Relaxed structures from a DFT study of interstitial O in GeTe (R3m)

They can include metastable forms and reference structures, such as a clean host or a free molecule. Learned potentials proposed many of the starting structures, and made any amorphous part.

A periodic cell (Ge25OTe25, charge -2), relaxed in r2SCAN+rVV10:
51
Lattice="0 0 -10.8076 10.4285 6.0209 -3.6025 0 -12.0418 -3.6025" pbc="T T T"
Te 10.407 -3.595 -16.508
Te 8.308 -7.241 -16.151
Ge 4.238 -4.914 -14.463
Ge 8.298 -4.751 -14.452
Ge 10.419 -1.263 -14.534
Te 2.127 -6.056 -12.977
Te 4.254 -2.399 -13.024
Te 8.361 -2.354 -12.959
Te 6.285 -6.018 -12.894
Te 6.235 1.225 -12.893
Ge 4.15 0.004 -10.953
Ge 4.066 -7.212 -10.933
Ge 6.244 -3.606 -10.935
Ge 8.294 0.094 -10.859
Ge 6.183 3.565 -10.874
Ge 2.11 -3.668 -10.778
Te 2.08 -8.418 -9.38
Te 8.413 -4.493 -9.401
Te 6.255 -1.168 -9.375
Te 0.052 -4.795 -9.338
Te 4.28 -4.837 -9.345
Te 2.091 -1.242 -9.305
Te 4.128 2.378 -9.347
Te 8.367 2.418 -9.296
Ge 0.008 -9.554 -7.376
Ge 2.061 -6.034 -7.364
Ge 6.507 -6.295 -7.327
Ge 0.05 -2.48 -7.264
Ge 4.112 -2.391 -7.335
Ge 2.003 1.143 -7.321
Ge 6.222 1.106 -7.339
Ge 8.312 -2.365 -7.188
Ge 8.397 4.838 -6.639
Te 0.054 -7.174 -5.82
Te 2.147 -3.635 -5.759
Te 4.19 -0.025 -5.776
Te 8.381 0.088 -5.751
Te 6.024 3.467 -5.804
Te 4.192 -7.262 -5.699
Te 6.304 -3.599 -5.74
Te 0.017 0.001 -5.732
O 8.376 4.82 -4.619
Ge 2.169 -1.245 -3.779
Ge 8.241 2.861 -3.8
Ge 2.051 -8.471 -3.719
Ge 0.003 -4.85 -3.736
Ge 6.244 -1.205 -3.732
Ge 10.024 5.786 -3.743
Ge 4.1 2.356 -3.575
Te 0.333 -2.538 -2.198
Te 2.039 1.17 -2.15

A periodic cell (Ge50OTe50), relaxed in r2SCAN+rVV10:
101
Lattice="10.4285 -6.0209 -7.205 0 12.0418 -7.205 10.4285 6.0209 7.205" pbc="T T T"
Ge 12.684 7.269 -11.006
Ge 10.386 3.505 -10.812
Ge 8.242 7.076 -10.761
O 11.359 6.996 -9.792
Te 8.297 2.423 -9.367
Te 12.511 2.463 -9.365
Te 6.168 6.057 -9.358
Te 14.647 6.076 -9.378
Te 4.167 9.692 -9.364
Te 8.351 9.67 -9.353
Te 16.693 9.705 -9.368
Te 12.606 9.791 -9.385
Te 10.415 -1.143 -9.349
Te 9.992 5.778 -9.065
Ge 14.589 8.35 -7.262
Ge 8.353 11.955 -7.265
Ge 12.527 11.966 -7.277
Ge 10.419 1.131 -7.242
Ge 12.453 4.782 -7.245
Ge 10.371 8.267 -7.245
Ge 6.225 8.366 -7.237
Ge 16.685 11.97 -7.232
Ge 8.242 4.754 -6.993
Te 10.437 -3.555 -5.776
Te 8.339 0.045 -5.758
Te 12.509 0.061 -5.768
Te 14.577 3.697 -5.791
Te 12.501 7.276 -5.756
Te 16.677 7.282 -5.766
Te 6.259 10.893 -5.771
Te 10.434 10.85 -5.819
Te 14.591 10.89 -5.771
Te 6.163 3.628 -5.655
Te 10.4 3.67 -5.694
Te 4.148 7.294 -5.746
Te 8.289 7.287 -5.686
Te 2.084 10.938 -5.719
Te 18.756 10.899 -5.742
Ge 16.704 2.37 -3.665
Ge 16.658 9.545 -3.652
Ge 14.564 13.195 -3.664
Ge 6.273 -1.3 -3.629
Ge 10.463 -1.28 -3.626
Ge 14.64 -1.172 -3.635
Ge 4.158 2.326 -3.596
Ge 8.344 2.349 -3.641
Ge 12.528 2.349 -3.647
Ge 2.082 5.954 -3.624
Ge 6.262 5.956 -3.629
Ge 10.452 5.968 -3.647
Ge 14.597 5.96 -3.641
Ge 18.76 5.967 -3.633
Ge 4.185 9.579 -3.627
Ge 8.346 9.606 -3.589
Ge 12.522 9.59 -3.629
Ge 6.275 13.178 -3.635
Ge 10.438 13.19 -3.645
Te 10.431 1.271 -2.173
Te 14.625 1.306 -2.172
Te 18.757 1.261 -2.162
Te 8.351 4.886 -2.173
Te 12.516 4.884 -2.161
Te 14.589 8.486 -2.15
Te 10.42 15.702 -2.173
Te 2.051 1.251 -2.127
Te 6.25 1.262 -2.14
Te 4.163 4.866 -2.14
Te 16.685 4.885 -2.148
Te 6.258 8.489 -2.145
Te 10.44 8.503 -2.15
Te 8.355 12.113 -2.144
Te 12.51 12.111 -2.146
Ge 2.103 3.548 -0.072
Ge 6.319 3.572 -0.126
Ge 6.274 10.781 -0.057
Ge 4.182 -0.029 -0.035
Ge 18.786 3.535 -0.046
Ge 10.437 3.551 -0.047
Ge 14.608 3.561 -0.006
Ge 16.68 7.124 -0.026
Ge 4.17 7.176 -0.035
Ge 8.356 7.184 -0.037
Ge 12.511 7.153 -0.031
Ge 10.43 10.771 -0.04
Ge 14.548 10.766 0
Ge 8.342 14.407 -0.013
Ge 12.513 14.42 -0.017
Ge 10.432 18.017 -0.015
Te 4.245 2.517 1.361
Te 8.36 2.471 1.414
Te 6.274 6.104 1.424
Te 10.435 6.083 1.448
Te 8.344 9.687 1.433
Te 10.428 13.301 1.442
Te 12.504 2.477 1.453
Te 16.685 2.467 1.46
Te 14.596 6.074 1.456
Te 12.494 9.682 1.463
Ge 8.342 4.741 3.549
Ge 12.507 4.732 3.557
Ge 10.418 8.351 3.581

A periodic cell (Ge50OTe50), relaxed in r2SCAN+rVV10:
101
Lattice="10.4285 -6.0209 -7.205 0 12.0418 -7.205 10.4285 6.0209 7.205" pbc="T T T"
Ge 12.484 7.139 -10.853
Ge 10.425 3.554 -10.844
Ge 8.348 7.18 -10.829
Te 10.45 -1.118 -9.367
Te 8.345 2.462 -9.364
Te 12.505 2.454 -9.362
Te 14.554 6.024 -9.36
Te 6.259 6.084 -9.355
Te 10.415 6.071 -9.36
Te 4.184 9.693 -9.347
Te 8.332 9.69 -9.349
Te 12.415 9.658 -9.348
Te 16.263 9.379 -9.043
Ge 10.437 1.143 -7.199
Ge 8.343 4.744 -7.228
Ge 12.51 4.719 -7.218
Ge 6.256 8.371 -7.232
Ge 10.368 8.362 -7.201
Ge 18.699 8.398 -7.241
Ge 16.628 11.893 -7.227
Ge 4.171 12.005 -7.212
Ge 8.342 12.014 -7.219
Ge 12.482 11.987 -7.221
Ge 14.495 8.361 -6.991
Te 10.415 -3.567 -5.763
Te 8.331 0.054 -5.756
Te 6.257 3.666 -5.76
Te 14.597 3.652 -5.751
Te 4.164 7.278 -5.765
Te 2.077 10.886 -5.765
Te 6.25 10.887 -5.759
Te 18.758 10.878 -5.757
Te 12.519 0.04 -5.74
Te 10.425 3.652 -5.74
Te 12.421 7.228 -5.651
Te 8.317 7.263 -5.739
Te 16.645 7.264 -5.696
Te 10.4 10.89 -5.746
Te 14.544 10.883 -5.679
Ge 10.39 -1.251 -3.654
Ge 4.164 2.335 -3.654
Ge 2.097 5.979 -3.664
Ge 6.262 -1.255 -3.641
Ge 8.331 2.332 -3.637
Ge 12.537 2.317 -3.615
Ge 16.725 2.331 -3.617
Ge 6.247 5.949 -3.619
Ge 10.418 5.947 -3.592
Ge 14.604 5.962 -3.632
Ge 18.782 5.961 -3.63
Ge 4.155 9.577 -3.63
Ge 8.341 9.571 -3.617
Ge 12.518 9.574 -3.622
Ge 16.707 9.586 -3.638
Ge 6.207 13.142 -3.59
Ge 10.439 13.192 -3.621
Ge 14.6 13.212 -3.593
Ge 14.507 -1.355 -3.521
Te 6.239 1.244 -2.165
Te 2.091 1.258 -2.158
Te 10.42 1.26 -2.154
Te 18.867 1.353 -2.166
Te 4.155 4.862 -2.164
Te 16.686 4.87 -2.163
Te 6.243 8.48 -2.152
Te 14.602 8.486 -2.169
Te 8.338 12.088 -2.153
Te 10.461 15.701 -2.167
Te 14.613 1.227 -2.138
Te 8.313 4.854 -2.126
Te 12.508 4.865 -2.141
Te 10.421 8.467 -2.141
Te 12.511 12.093 -2.145
Ge 14.608 3.531 -0.052
Ge 18.781 3.538 -0.065
Ge 8.361 7.172 -0.069
Ge 12.57 7.191 -0.118
Ge 12.525 14.399 -0.051
Ge 2.088 3.542 -0.015
Ge 6.273 3.574 -0.01
Ge 10.439 3.588 -0.032
Ge 4.185 7.154 -0.045
Ge 16.696 7.158 -0.042
Ge 6.251 10.762 -0.026
Ge 10.423 10.793 -0.031
Ge 14.609 10.803 -0.03
Ge 10.42 17.989 -0.049
Te 16.687 2.408 1.39
Te 12.512 2.461 1.444
Te 6.26 6.077 1.42
Te 10.507 6.123 1.358
Te 14.611 6.069 1.413
Te 8.337 9.687 1.439
Te 12.526 9.703 1.419
Te 10.401 13.325 1.409
Te 4.166 2.465 1.463
Te 8.345 2.502 1.483
Ge 8.514 4.879 3.412
Ge 12.528 4.751 3.581
Ge 10.472 8.459 3.575
O 7.134 4.576 4.536

A periodic cell (Ge25OTe25), relaxed in r2SCAN+rVV10:
51
Lattice="0 0 -10.8076 10.4285 6.0209 -3.6025 0 -12.0418 -3.6025" pbc="T T T"
Ge 10.331 -6.046 -17.948
Te 10.049 -3.813 -16.269
Ge 10.423 -1.25 -14.487
Ge 8.298 -4.887 -14.282
O 1.149 -9.535 -13.899
Te 2.134 -6.024 -12.964
Te 4.231 -2.403 -12.973
Te 6.308 1.202 -12.971
Te 8.338 4.75 -12.969
Te 6.26 -6.048 -12.9
Te 8.366 -2.404 -12.927
Ge 2.033 -10.842 -10.88
Ge 4.186 -7.239 -10.857
Ge 2.089 -3.604 -10.879
Ge 6.308 -3.624 -10.872
Ge 4.181 0.019 -10.862
Ge 8.393 -0.012 -10.858
Ge 6.32 3.542 -10.849
Te 2.114 -8.434 -9.351
Te 0.048 -4.821 -9.382
Te 4.233 -4.808 -9.376
Te 8.428 -4.787 -9.369
Te 2.106 -1.19 -9.363
Te 6.309 -1.196 -9.374
Te 4.295 2.437 -9.369
Te 8.431 2.412 -9.35
Ge 6.29 -6.024 -7.374
Ge 0.078 -9.617 -7.29
Ge 2.132 -6.024 -7.304
Ge 0.031 -2.426 -7.295
Ge 4.168 -2.418 -7.291
Ge 6.271 1.206 -7.322
Ge 8.388 4.842 -7.265
Ge 8.291 -2.445 -7.197
Te 4.3 -7.189 -5.877
Te 0.11 -7.216 -5.761
Te 2.139 -3.614 -5.776
Te 6.238 -3.605 -5.782
Te 4.198 0.024 -5.815
Te 8.378 0.013 -5.757
Te 6.317 3.633 -5.784
Te 0.038 -0.018 -5.718
Ge 2.3 -8.338 -3.829
Ge 4.235 2.385 -3.756
Ge 4.149 -4.821 -3.66
Ge 2.131 -1.201 -3.669
Ge 6.272 -1.221 -3.687
Ge 8.352 2.362 -3.67
Ge 0.025 -4.828 -3.648
Te 2.209 1.231 -2.253
Te 0.06 -2.379 -2.153

A periodic cell (Ge50OTe50), relaxed in r2SCAN+rVV10:
101
Lattice="10.4285 -6.0209 -7.205 0 12.0418 -7.205 10.4285 6.0209 7.205" pbc="T T T"
Ge 12.454 7.193 -10.852
Ge 10.431 3.529 -10.84
Ge 8.26 7.114 -10.621
Te 10.451 -1.165 -9.368
Te 8.338 2.445 -9.356
Te 12.512 2.458 -9.366
Te 14.572 6.102 -9.399
Te 4.159 9.702 -9.351
Te 12.513 9.68 -9.354
Te 16.686 9.692 -9.362
Te 6.17 6.033 -9.267
Te 10.405 6.056 -9.3
Te 8.308 9.684 -9.317
Ge 10.429 1.13 -7.236
Ge 12.53 4.742 -7.234
Ge 8.355 4.777 -7.246
Ge 6.261 8.382 -7.239
Ge 10.46 8.39 -7.245
Ge 14.605 8.37 -7.238
Ge 8.354 12.002 -7.209
Ge 12.517 11.995 -7.226
Ge 16.659 11.955 -7.235
Ge 20.721 11.978 -7.113
O 11.473 -3.427 -6.674
Te 12.51 0.052 -5.763
Te 6.258 3.675 -5.768
Te 10.428 3.67 -5.775
Te 14.607 3.652 -5.768
Te 4.167 7.278 -5.757
Te 8.355 7.294 -5.782
Te 12.523 7.278 -5.764
Te 6.248 10.903 -5.765
Te 14.586 10.889 -5.751
Te 8.331 0.049 -5.748
Te 16.67 7.258 -5.749
Te 18.693 10.806 -5.718
Te 2.061 10.918 -5.748
Te 10.434 10.904 -5.747
Te 9.999 -3.79 -5.406
Ge 4.217 2.356 -3.719
Ge 2.118 5.96 -3.666
Ge 6.314 5.995 -3.735
Ge 10.436 5.964 -3.659
Ge 6.263 13.203 -3.656
Ge 6.241 -1.255 -3.625
Ge 10.424 -1.312 -3.623
Ge 14.611 -1.276 -3.638
Ge 8.358 2.348 -3.644
Ge 12.514 2.344 -3.636
Ge 16.702 2.335 -3.615
Ge 14.611 5.946 -3.619
Ge 18.8 5.944 -3.63
Ge 16.666 9.526 -3.618
Ge 4.157 9.597 -3.645
Ge 8.344 9.608 -3.63
Ge 12.505 9.569 -3.631
Ge 10.428 13.215 -3.613
Ge 14.54 13.206 -3.602
Te 4.265 4.903 -2.276
Te 10.418 1.243 -2.165
Te 2.156 1.283 -2.242
Te 6.259 1.259 -2.175
Te 14.595 1.253 -2.155
Te 8.355 4.882 -2.198
Te 12.5 4.86 -2.163
Te 6.253 8.496 -2.175
Te 10.424 8.486 -2.159
Te 8.335 12.098 -2.157
Te 18.789 1.266 -2.139
Te 16.689 4.857 -2.139
Te 14.58 8.461 -2.146
Te 12.495 12.096 -2.132
Te 10.426 15.744 -2.131
Ge 2.279 3.697 -0.187
Ge 14.575 3.546 -0.055
Ge 6.254 10.767 -0.058
Ge 4.163 -0.012 -0.015
Ge 6.306 3.548 -0.018
Ge 10.434 3.555 -0.041
Ge 4.183 7.168 -0.038
Ge 8.339 7.16 -0.05
Ge 12.502 7.159 -0.026
Ge 16.695 7.154 -0.043
Ge 10.416 10.769 -0.032
Ge 14.6 10.778 -0.003
Ge 8.32 14.369 -0.011
Ge 12.506 14.42 -0.013
Ge 18.693 3.505 0.075
Te 4.253 2.49 1.447
Te 12.507 2.456 1.44
Te 6.259 6.071 1.439
Te 10.409 6.061 1.436
Te 14.594 6.075 1.43
Te 8.328 9.68 1.432
Te 16.605 2.445 1.463
Te 8.37 2.466 1.471
Te 12.491 9.683 1.456
Te 10.421 13.296 1.453
Ge 8.357 4.79 3.597
Ge 12.525 4.803 3.577
Ge 10.468 8.378 3.56

A periodic cell (Ge25OTe25), relaxed in HSE06:
51
Lattice="0 0 -10.8076 10.4285 6.0209 -3.6025 0 -12.0418 -3.6025" pbc="T T T"
Ge 8.261 -4.829 -14.444
Te 0.073 -9.635 -12.959
Te 2.124 -6.012 -12.975
Te 6.239 -6.008 -12.996
Te 4.17 -2.374 -13.013
Te 8.369 -2.4 -12.962
Te 6.278 1.216 -12.972
Te 8.389 4.834 -12.982
Te 9.992 -6.248 -12.727
Ge 6.272 3.62 -10.956
Ge 10.388 -3.674 -10.858
Ge 6.253 -3.617 -10.871
Ge 4.193 -0.006 -10.908
Ge 8.333 -0.036 -10.871
Ge 0.015 -7.232 -10.841
Ge 4.141 -7.2 -10.844
Ge 2.103 -3.603 -10.842
Ge 10.314 3.551 -10.796
Te 4.277 2.455 -9.457
Te 2.146 -8.378 -9.357
Te 0.031 -4.797 -9.357
Te 4.213 -4.79 -9.357
Te 2.151 -1.17 -9.407
Te 6.288 -1.202 -9.37
Te 8.33 2.362 -9.38
Te 8.345 -4.808 -9.316
Ge 2.259 1.296 -7.373
Ge 2.073 -6.017 -7.266
Ge 6.264 -6.039 -7.251
Ge 4.173 -2.381 -7.246
Ge 8.371 -2.423 -7.235
Ge 6.326 1.142 -7.231
Ge 8.274 4.751 -7.035
O 1.283 0.286 -6.271
Te 0.022 -7.243 -5.785
Te 4.196 -7.221 -5.759
Te 2.092 -3.59 -5.76
Te 6.283 -3.607 -5.773
Te 4.33 0.039 -5.766
Te 8.421 -0.001 -5.746
Te 6.232 3.581 -5.683
Ge 2.112 -8.436 -3.675
Ge 0.019 -4.839 -3.669
Ge 4.152 -4.818 -3.683
Ge 6.255 -1.198 -3.689
Ge 2.014 -1.214 -3.65
Ge 4.149 2.389 -3.634
Ge 8.35 2.415 -3.649
Te 0.018 -2.431 -2.101
Te 2.086 1.199 -2.133
Ge 0.04 0.005 -0.068

A periodic cell (Ge25OTe25, charge -1, net moment 1 μB), relaxed in HSE06:
51
Lattice="0 0 -10.8076 10.4285 6.0209 -3.6025 0 -12.0418 -3.6025" pbc="T T T"
Ge 8.29 -4.84 -14.406
Te 0.076 -9.636 -12.964
Te 2.127 -6.02 -12.974
Te 6.237 -5.996 -12.996
Te 4.16 -2.357 -13.027
Te 6.299 1.214 -12.962
Te 8.402 4.839 -12.989
Te 8.393 -2.404 -12.939
Te 9.977 -6.236 -12.604
Ge 6.284 3.623 -10.962
Ge 10.391 -3.713 -10.885
Ge 2.095 -3.606 -10.868
Ge 6.23 -3.604 -10.891
Ge 4.188 0.005 -10.924
Ge 8.349 -0.034 -10.86
Ge 0.012 -7.234 -10.828
Ge 4.138 -7.23 -10.8
Ge 10.346 3.63 -10.762
Te 4.297 2.456 -9.456
Te 0.036 -4.793 -9.354
Te 4.204 -4.791 -9.361
Te 8.319 -4.825 -9.361
Te 2.152 -1.178 -9.43
Te 6.285 -1.189 -9.37
Te 8.352 2.379 -9.385
Te 2.132 -8.393 -9.342
Ge 2.236 1.266 -7.394
Ge 6.276 -6.051 -7.251
Ge 2.065 -6.015 -7.255
Ge 4.188 -2.39 -7.24
Ge 8.374 -2.432 -7.247
Ge 6.322 1.156 -7.197
Ge 8.214 4.724 -7.13
O 1.316 0.249 -6.304
Te 0.032 -7.223 -5.761
Te 4.2 -7.213 -5.757
Te 2.104 -3.577 -5.752
Te 6.292 -3.61 -5.764
Te 2.058 -10.85 -5.725
Te 4.356 0.013 -5.741
Te 8.429 -0.008 -5.748
Te 10.412 3.605 -5.744
Te 6.142 3.54 -5.582
Ge 2.122 -8.445 -3.677
Ge 0.021 -4.86 -3.689
Ge 4.141 -4.803 -3.674
Ge 1.953 -1.159 -3.689
Ge 6.244 -1.201 -3.693
Ge 4.21 2.412 -3.674
Ge 8.356 2.427 -3.645
Ge 0.075 0.018 -0.122

A periodic cell (Ge25OTe25, charge -2), relaxed in HSE06:
51
Lattice="0 0 -10.8076 10.4285 6.0209 -3.6025 0 -12.0418 -3.6025" pbc="T T T"
Ge 10.295 -1.153 -14.462
Ge 8.328 -4.872 -14.399
Te 0.118 -9.58 -12.955
Te 6.27 -6.055 -13.003
Te 2.119 -6.02 -12.978
Te 6.3 1.216 -13.024
Te 8.455 4.879 -13.025
Te 4.189 -2.46 -12.95
Te 8.345 -2.421 -12.923
Ge 6.369 3.674 -11.128
Ge 4.232 -0.061 -10.993
Ge 8.312 0.011 -10.879
Ge 4.088 -7.784 -10.763
Ge 2.129 -3.553 -10.789
Ge 6.203 -3.617 -10.787
Ge 10.392 -3.632 -10.838
Ge 10.376 3.622 -10.796
Te 4.31 2.485 -9.867
Te 6.274 -1.178 -9.377
Te 8.322 2.436 -9.401
Te 0.027 -4.759 -9.312
Te 4.188 -4.809 -9.292
Te 8.344 -4.802 -9.282
Te 10.394 -1.166 -9.344
Te 2.194 -1.128 -9.348
Te 10.377 5.988 -9.185
Te 1.872 -8.331 -9.109
Ge 6.295 -5.987 -7.305
Ge 4.151 -2.555 -7.257
Ge 8.431 4.867 -7.258
Ge 2.04 -6.002 -7.244
Ge 8.416 -2.403 -7.187
Ge 10.399 1.156 -7.186
Ge 5.733 1.41 -7.16
Ge 2.336 1.349 -6.993
O 4.02 2.319 -6.985
Te 4.205 -7.194 -5.821
Te 2.077 -3.608 -5.718
Te 6.324 -3.62 -5.709
Te 8.363 0.007 -5.691
Te 6.378 3.68 -5.577
Te 4.15 -0.236 -5.509
Ge 2.067 -8.351 -3.787
Ge 4.168 -4.853 -3.675
Ge 4.154 2.395 -3.733
Ge 8.393 2.418 -3.702
Ge 6.254 -1.255 -3.641
Ge 2.053 -1.231 -3.635
Te 2.089 1.204 -2.169
Te 0.013 -2.417 -2.08
Ge 0.093 0.05 -0.076

A periodic cell (Ge25OTe25), relaxed in DD-RSH-CAM:
51
Lattice="0 0 -10.8076 10.4285 6.0209 -3.6025 0 -12.0418 -3.6025" pbc="T T T"
Ge 8.27 -4.811 -14.469
Te 2.121 -6.014 -12.953
Te 6.258 -6.008 -12.973
Te 4.177 -2.368 -13.003
Te 6.282 1.221 -12.955
Te 8.385 4.833 -12.967
Te 0.073 -9.629 -12.936
Te 8.37 -2.392 -12.941
Te 10.026 -6.217 -12.722
Ge 6.27 3.62 -10.974
Ge 0.01 -7.235 -10.857
Ge 4.138 -7.208 -10.868
Ge 10.379 -3.674 -10.885
Ge 2.1 -3.608 -10.854
Ge 6.25 -3.619 -10.896
Ge 4.193 -0.006 -10.929
Ge 8.327 -0.031 -10.872
Ge 10.324 3.558 -10.804
Te 2.157 -1.163 -9.392
Te 8.333 2.375 -9.359
Te 4.281 2.45 -9.438
Te 2.14 -8.394 -9.341
Te 0.03 -4.798 -9.338
Te 4.22 -4.796 -9.346
Te 8.345 -4.815 -9.303
Te 6.286 -1.203 -9.345
Ge 2.239 1.292 -7.393
Ge 2.067 -6.012 -7.281
Ge 6.259 -6.04 -7.271
Ge 4.161 -2.381 -7.268
Ge 8.361 -2.419 -7.252
Ge 6.324 1.138 -7.247
Ge 8.264 4.74 -7.054
O 1.32 0.238 -6.269
Te 0.028 -7.236 -5.765
Te 6.277 -3.604 -5.76
Te 4.321 0.039 -5.751
Te 4.201 -7.22 -5.741
Te 2.098 -3.593 -5.742
Te 8.43 0.005 -5.731
Te 6.228 3.578 -5.662
Ge 2.112 -8.438 -3.684
Ge 0.017 -4.837 -3.698
Ge 4.157 -4.825 -3.682
Ge 1.995 -1.212 -3.673
Ge 6.253 -1.197 -3.715
Ge 8.348 2.414 -3.665
Ge 4.145 2.386 -3.645
Te 0.011 -2.431 -2.082
Te 2.084 1.201 -2.115
Ge 0.035 0.006 -0.083

A periodic cell (Ge25OTe25, charge -1, net moment 1 μB), relaxed in DD-RSH-CAM:
51
Lattice="0 0 -10.8076 10.4285 6.0209 -3.6025 0 -12.0418 -3.6025" pbc="T T T"
Ge 8.29 -4.816 -14.464
Te 6.259 -5.993 -12.976
Te 4.161 -2.354 -13.013
Te 8.399 4.837 -12.973
Te 0.07 -9.631 -12.926
Te 2.127 -6.02 -12.944
Te 8.399 -2.401 -12.92
Te 6.303 1.218 -12.938
Te 10.009 -6.199 -12.632
Ge 6.281 3.621 -10.973
Ge 10.375 -3.706 -10.908
Ge 2.086 -3.61 -10.875
Ge 6.226 -3.61 -10.911
Ge 4.183 0.009 -10.941
Ge 8.341 -0.031 -10.87
Ge 0.012 -7.238 -10.849
Ge 4.131 -7.222 -10.838
Ge 10.358 3.624 -10.794
Te 2.15 -1.171 -9.404
Te 8.361 2.392 -9.364
Te 4.303 2.454 -9.425
Te 2.136 -8.408 -9.333
Te 0.032 -4.792 -9.334
Te 4.21 -4.793 -9.344
Te 8.318 -4.827 -9.34
Te 6.288 -1.188 -9.346
Ge 2.22 1.255 -7.402
Ge 6.268 -6.056 -7.274
Ge 2.055 -6.019 -7.269
Ge 4.171 -2.386 -7.269
Ge 8.357 -2.444 -7.262
Ge 6.324 1.147 -7.224
Ge 8.209 4.713 -7.157
O 1.357 0.215 -6.267
Te 6.277 -3.608 -5.75
Te 2.069 -10.84 -5.706
Te 0.034 -7.22 -5.732
Te 4.197 -7.217 -5.727
Te 2.107 -3.577 -5.739
Te 4.352 0.018 -5.729
Te 8.435 -0.005 -5.734
Te 10.413 3.612 -5.716
Te 6.164 3.556 -5.582
Ge 2.127 -8.448 -3.688
Ge 0.016 -4.852 -3.71
Ge 4.142 -4.819 -3.676
Ge 1.948 -1.166 -3.713
Ge 6.243 -1.202 -3.714
Ge 4.196 2.399 -3.677
Ge 8.353 2.421 -3.673
Ge 0.06 0.019 -0.128

A periodic cell (Ge25OTe25, charge -2), relaxed in DD-RSH-CAM:
51
Lattice="0 0 -10.8076 10.4285 6.0209 -3.6025 0 -12.0418 -3.6025" pbc="T T T"
Ge 10.29 -1.154 -14.484
Ge 8.325 -4.869 -14.422
Te 6.279 -6.052 -12.983
Te 2.115 -6.017 -12.954
Te 6.304 1.216 -13.005
Te 8.458 4.88 -13.014
Te 0.122 -9.575 -12.931
Te 4.191 -2.462 -12.929
Te 8.35 -2.424 -12.903
Ge 6.376 3.679 -11.142
Ge 4.235 -0.064 -11.001
Ge 10.39 -3.63 -10.851
Ge 8.306 0.012 -10.892
Ge 4.084 -7.802 -10.788
Ge 2.123 -3.551 -10.812
Ge 6.204 -3.623 -10.804
Ge 10.377 3.618 -10.818
Te 4.319 2.491 -9.861
Te 6.275 -1.183 -9.353
Te 8.329 2.443 -9.381
Te 0.027 -4.759 -9.292
Te 4.184 -4.835 -9.289
Te 8.347 -4.801 -9.262
Te 10.393 -1.164 -9.323
Te 2.201 -1.127 -9.324
Te 10.395 5.999 -9.175
Te 1.872 -8.329 -9.095
Ge 2.039 -5.995 -7.255
Ge 6.294 -5.985 -7.322
Ge 4.148 -2.559 -7.279
Ge 8.428 4.866 -7.281
Ge 8.415 -2.409 -7.21
Ge 10.396 1.161 -7.203
Ge 5.716 1.415 -7.185
Ge 2.337 1.349 -7.006
O 4.01 2.313 -6.995
Te 4.207 -7.191 -5.802
Te 2.078 -3.602 -5.699
Te 6.324 -3.62 -5.689
Te 8.338 0.016 -5.688
Te 6.378 3.68 -5.567
Te 4.153 -0.238 -5.495
Ge 2.066 -8.347 -3.795
Ge 4.166 -4.858 -3.689
Ge 6.26 -1.259 -3.653
Ge 4.149 2.393 -3.745
Ge 8.394 2.416 -3.72
Ge 2.053 -1.233 -3.647
Te 0.015 -2.416 -2.06
Te 2.091 1.205 -2.145
Ge 0.098 0.053 -0.089
